Computed properties of KNi2TeSe (Cmcm)

This crystal was built from KCo2S2 (I4/mmm) by replacing Co by Ni, then replacing S by Te, then replacing 50% of the Te by Se in an ordered pattern.

We optimised the atoms and lattice with plane-wave r2SCAN in our DFT code, keeping the symmetry. For comparison we relaxed it with the hybrid HSE06 (our DFT code), PBEsol (our DFT code) and the machine-learned potential SevenNet-0.

Computing times, on virtual CPUs of a shared AMD EPYC server
Method | k-points | One run
r2SCAN (our DFT code) | 6×6×6 | 95 s on 1 CPU
r2SCAN (VASP) | 6×6×6 | not given
PBEsol (our DFT code) | 6×6×6 | 66 s on 1 CPU
LAK (VASP) | 6×6×6 | not given
MS1 (VASP) | 6×6×6 | not given
HISS (our DFT code) | 6×6×6 | 74 s on 8 CPUs
HSE06 (our DFT code) | 6×6×6 | 68 s on 8 CPUs
SevenNet-0 | n/a | under 1 s on 1 CPU
PBEsol+DMFT (w2dynamics) | 6×6×6 | not given
One run is the wall time to compute the 10-atom cell from scratch, at fixed geometry with those k-points, plus any analysis of its bands, orbitals and charges, which differs between methods. DMFT's k-points and times are for primitive cells, which can have fewer atoms, and one run covers its bands and all the iterations of its loop.

The properties listed below are for a state with no moment on Ni. HSE06 tends to make a metal's bands too wide and its moments too large, so a GGA is often nearer to measurement. The density of states is a broadened average over interpolated bands, and can be 20% or more from the value at the Fermi level itself.

{"space_group": "Cmcm (No. 63)", "abc_angstrom": [5.977, 13.082, 5.63], "angles": [90, 90, 90], "sites": [["Te", "4c", 0, 0.4078, 0.25], ["Se", "4c", 0, 0.1062, 0.25], ["K", "4c", 0, 0.2495, 0.75], ["Ni", "8e", 0.2156, 0, 0]]}

At 0 K, PBEsol finds no imaginary vibration at the zone centre, though SevenNet-0 finds a vibration that is very soft or unstable.

Property | r2SCAN | HSE06 | PBEsol | SevenNet-0
Formation energy (eV/atom) | −0.520 | −0.505 | −0.461 | −0.526
Volume per atom (Å³) | 22.01 | 22.09 | 21.13 | 23.04
Density of states within 0.4 eV of E_F (states/eV per atom) | 0.85 | 0.33 | 0.87 | n/a

It has no band gap in r2SCAN, and the states at the Fermi level are mainly Ni d. It has none in HISS or HSE06 either. Dynamical mean-field theory (PBEsol+DMFT in w2dynamics; U = 8.5 eV and J = 0.93 eV on Ni d; a static U of 3 eV on Se p and 2 eV on Te p) describes the paramagnet at 600 K. Such results depend on U and J, and some true Mott insulators stay metals. The paramagnet is a Fermi liquid. It has a mass enhancement of 1.6 and no large unscreened d moment.